Trigonal CdAs2PbO6 from first principles

CdAs2PbO6 was derived from CdBi2PbO6 (R3) by replacing Bi by As.

Method
We optimised the atoms and lattice with plane-wave r2SCAN in our DFT code, keeping the symmetry. For comparison we relaxed it with the hybrid HSE06 (our DFT code), PBEsol (our DFT code) and the machine-learned potential SevenNet-l3i5.

Computing times, on virtual CPUs of a shared AMD EPYC server
Method | k-points | One run
r2SCAN (our DFT code) | 6×6×6 | 77 s on 1 CPU
PBEsol (our DFT code) | 6×6×6 | 39 s on 1 CPU
r2SCAN+rVV10 (our DFT code) | 6×6×6 | 63 s on 1 CPU
SCAN+rVV10 (VASP) | 6×6×6 | not given
HSE06 (our DFT code) | 4×4×4 | 54 s on 2 CPUs
SevenNet-l3i5 | n/a | under 1 s on 1 CPU
One run is the wall time to compute the 10-atom cell from scratch, at fixed geometry with those k-points, plus any analysis of its bands, orbitals and charges, which differs between methods. Semilocal runs correct the energies, forces and stresses of HSE06 (our DFT code) for a coarse k-mesh, and a single run's time leaves them out.

Spin-orbit coupling is left out of the properties listed below, though the crystal holds Pb.

Structure
data_CdAs2PbO6
_symmetry_space_group_name_H-M 'R3'
_symmetry_Int_Tables_number 146
_cell_length_a 5.909
_cell_length_b 5.909
_cell_length_c 16.77
_cell_angle_alpha 90
_cell_angle_beta 90
_cell_angle_gamma 120
loop_
_atom_site_label
_atom_site_fract_x
_atom_site_fract_y
_atom_site_fract_z
O1 0.1752 0.2801 0.1141
O2 0.0433 0.4995 0.2846
Cd1 0 0 0.5001
Pb1 0 0 0.007
As1 0 0 0.176
As2 0 0 0.6792

Cd has 6 O at 2.18 to 2.47 Å; As has 3 O at 1.78 to 1.81 Å; Pb has 6 O at 2.15 to 2.31 Å.

Stability
At 0 K, r2SCAN finds no imaginary vibration at the zone centre.

Properties
Property | r2SCAN | HSE06 | PBEsol | SevenNet-l3i5
Band gap (eV) | 1.31 | 2.16 | 1.18 | n/a
Formation energy (eV/atom) | −1.153 | −1.035 | −1.074 | −1.048
Volume per atom (Å³) | 16.91 | 17.03 | 16.42 | 17.80
Mean static permittivity | n/a | n/a | 9.6 | n/a
Bulk modulus (GPa) | n/a | n/a | 33 | 25
Harmonic-mean electron mass (m_e) | 0.557 | n/a | 1.163 | n/a

In r2SCAN the gap is indirect; the valence edge is mainly O p; the conduction edge is mainly O p and Pb s. Local-orbital LDA in the program CP2K disagrees on the harmonic-mean electron mass, giving 2.173 m_e.